TiVWGe6 (P2)

The starting structure is that of Ti2WSi6 (C222), with Si replaced by Ge and half of the Ti replaced by V in one ordered arrangement.

PBE: plane-wave DFT (GPAW), gave the structure
MACE-MPA-0: machine-learned potential, relaxed for itself
RPBE: plane-wave DFT (VASP), relaxed for itself

Computing times, on virtual CPUs of a shared server
Method | k-points | One run
PBE (GPAW) | 7×4×7 | 2.5 min on 4 CPUs
RPBE (VASP) | 7×4×7 | not given
r2SCAN (VASP) | 7×4×7 | not given
MACE-MPA-0 | n/a | under 1 s on 1 CPU
One run is the wall time to compute the 9-atom cell from scratch, at fixed geometry with those k-points, plus any analysis of its bands, orbitals and charges, which differs between methods.

The density of states is a broadened average over interpolated bands, and can be 20% or more from the value at the Fermi level itself.

Method | Formation energy (eV/atom) | Volume per atom (Å³) | Bulk modulus (GPa) | Density of states at E_F (states/eV per atom)
PBE | −0.178 | 15.42 | n/a | 0.47
MACE-MPA-0 | −0.189 | 15.34 | 157 | n/a
RPBE | −0.131 | 15.78 | n/a | 0.48

It has no band gap in PBE, and the states at the Fermi level are mainly V d and Ti d.

At 0 K, MACE-MPA-0 finds no imaginary vibration in a supercell of 72 atoms.

The crystal is monoclinic (P2). Its primitive cell in extended XYZ format, in Å:
9
Lattice="0 4.8809 0.0006 6.7003 0 0 0 -2.4466 -4.2438" pbc="T T T"
Ti 4.478 -1.223 -2.122
V 2.239 2.44 0
Ge 0.023 -1.207 -3.546
Ge 2.232 -0.002 -1.411
Ge 4.447 1.239 -3.574
Ge 0.023 3.641 -0.698
Ge 2.232 2.436 -2.833
Ge 4.447 1.195 -0.67
W 6.68 1.217 -2.122